Relaxed structures: CdZnBr4

Sheets with different numbers of (100) layers were taken from layered CdZnBr4, stacked as in the bulk. Indices refer to the conventional cell of the ordered crystal (C2/m). On the hexagonal axes of the simpler crystal in which Zn and Cd aren't told apart, (100) is of the type {0001}. Each sheet stands free in vacuum, and its atoms and in-plane lattice relaxed.

CdZnBr4 (C2/m), relaxed in PBE+D3(BJ) (VASP):
{"group": "C2/m", "cell": {"a": 12.688, "b": 3.861, "c": 6.75, "beta": 100.49}, "sites": [["Br", "4i", 0.1202, 0.5, 0.8874], ["Br", "4i", 0.125, 0, 0.3581], ["Cd", "2d", 0, 0.5, 0.5], ["Zn", "2a", 0, 0, 0]]}

A sheet of CdZnBr4 (C2/m), 1 layer, relaxed in PBE+D3(BJ) (VASP):
6
Lattice="6.744 0 0 0 3.8592 0 0 0 16.1189" pbc="T T F"
Br 2.128 0 6.491
Br 5.707 1.93 6.548
Zn 0 0 8.059
Cd 3.372 1.93 8.059
Br 4.616 0 9.627
Br 1.037 1.93 9.571

A sheet of CdZnBr4 (C2/m), 2 layers, relaxed in PBE+D3(BJ) (VASP):
12
Lattice="6.7443 0 0 0 3.8578 0 0 0 22.3561" pbc="T T F"
Br 2.135 0 6.462
Br 5.706 1.929 6.515
Zn 0.006 0 8.02
Cd 3.375 1.929 8.036
Br 1.037 1.929 9.531
Br 4.623 0 9.594
Br 0.117 0 12.825
Br 3.275 1.929 12.762
Cd 4.523 0 14.32
Zn 1.148 1.929 14.336
Br 2.192 0 15.841
Br 5.763 1.929 15.895
